Crystal record: LiCuHgI4 (P222)

This crystal was modelled from Cu2HgI4 (P-42m) by replacing 50% of the Cu by Li in an ordered pattern.

We optimised the atoms and lattice with plane-wave PBE in VASP, keeping the symmetry. We then ran the hybrid PBE0 (PySCF) and SCAN (GPAW) on the result. For comparison we relaxed it with the machine-learned potential PET-OMat-S.

Computing times, on virtual CPUs of a shared server
Method | k-points | One run
PBE (VASP) | 4×4×4 | not given
SCAN (GPAW) | 4×4×4 | 3.6 min on 4 CPUs
PBE0 (PySCF) | 3×3×2 | not given
PET-OMat-S | n/a | under 1 s on 1 CPU
One run is the wall time to compute the 7-atom cell from scratch, at fixed geometry with those k-points, plus any analysis of its bands, orbitals and charges, which differs between methods.

Spin-orbit coupling is left out of the properties listed below, though the crystal holds Hg and I. The formation energy's elemental references include the I2 molecule.

The crystal is orthorhombic (P222). Its primitive cell in POSCAR format:
LiCuHgI4
1.0
6.2964 0 0
0 6.4003 0
0 0 6.3731
Li Cu I Hg
1 1 4 1
Direct
0 0.5 0.5
0.5 0 0.5
0.2728 0.2513 0.2612
0.7272 0.7487 0.2612
0.2728 0.7487 0.7388
0.7272 0.2513 0.7388
0 0 0

Li has 4 I at 2.79 Å; Cu has 4 I at 2.64 Å; Hg has 4 I at 2.88 Å.

At 0 K, PBE finds no imaginary vibration at the zone centre.

Property | Method and value
Band gap (eV) | PBE gives 0.69, PBE0 gives 2.12, SCAN gives 0.83
Formation energy (eV/atom) | PBE gives −0.639, PET-OMat-S gives −0.643
Volume per atom (Å³) | PBE gives 36.69, PET-OMat-S gives 36.36
Bulk modulus (GPa) | PBE gives 13, PET-OMat-S gives 14
Harmonic-mean hole mass (m_e) | PBE gives 0.74, SCAN gives 0.84
Shear modulus (GPa) | PBE gives 6, PET-OMat-S gives 7
Debye temperature from elasticity (K) | PBE gives 113, PET-OMat-S gives 114

In PBE the gap is nearly direct; the valence edge is mainly Cu d and I p; the conduction edge is mainly Hg s and I p. In GPAW, PBE gives a harmonic-mean hole mass of 0.80 m_e.